Trigonal V6AgSe8 from first principles

V6AgSe8 was modelled from Mo6AgSe8 (R-3) by replacing Mo by Cr, then replacing Cr by V.

Method
We optimised the atoms and lattice with plane-wave r2SCAN in our DFT code, keeping the symmetry. For comparison we relaxed it with the hybrid HSE06 (our DFT code), PBEsol (our DFT code) and the machine-learned potential SevenNet-l3i5.

Computing times, on virtual CPUs of a shared AMD EPYC server
Method | k-points | One run
r2SCAN (our DFT code) | 5×5×5 | 67 s on 1 CPU
PBEsol (our DFT code) | 5×5×5 | 50 s on 1 CPU
r2SCAN (our DFT code, second run) | 5×5×5 | 53 s on 1 CPU
rMS-RPBEl (VASP) | 5×5×5 | not given
HSE06 (our DFT code) | 5×5×5 | 89 s on 8 CPUs
SevenNet-l3i5 | n/a | under 1 s on 1 CPU
PBEsol+DMFT (w2dynamics) | 6×6×6 | not given
One run is the wall time to compute the 15-atom cell from scratch, at fixed geometry with those k-points, plus any analysis of its bands, orbitals and charges, which differs between methods. DMFT's k-points and times are for primitive cells, which can have fewer atoms, and one run covers its bands and all the iterations of its loop.

HSE06 tends to make a metal's bands too wide and its moments too large, so a GGA is often nearer to measurement. The density of states is a broadened average over interpolated bands, and can be 20% or more from the value at the Fermi level itself.

Structure
Trigonal, R-3 (No. 148, hexagonal axes), with a = 9.435 Å, c = 11.217 Å
Se 6c (0, 0, 0.2243), 18f (0.0186, 0.3755, 0.2469)
V 18f (0.0172, 0.1711, 0.3912)
Ag 3a (0, 0, 0)

Stability
At 0 K, PBEsol finds a vibration that is very soft or unstable.

Properties
Property | r2SCAN | HSE06 | PBEsol | SevenNet-l3i5
Formation energy (eV/atom) | −0.723 | −0.722 | −0.648 | −0.637
Volume per atom (Å³) | 19.21 | 19.01 | 18.33 | 19.80
Bulk modulus (GPa) | 71 | n/a | 77 | 62
Density of states within 0.4 eV of E_F (states/eV per atom) | 0.76 | 0.37 | 0.81 | n/a
Shear modulus (GPa) | 21 | n/a | 26 | 18
Debye temperature from elasticity (K) | 236 | n/a | 260 | 218
Highest phonon at Γ (cm⁻¹) | n/a | n/a | 356 | 307

It has no band gap in r2SCAN, and the states at the Fermi level are mainly V d. It has none in HSE06 either. Dynamical mean-field theory (PBEsol+DMFT in w2dynamics; U = 4.9 eV and J = 0.64 eV on V d; a static U of 3 eV on Se p) describes the paramagnet at 600 K. Such results depend on U and J, and some true Mott insulators stay metals. The paramagnet is a metal whose quasiparticles are damped, so its mass enhancement is rough. It has a mass enhancement of 1.8 and unscreened d moments of up to 0.7 μB.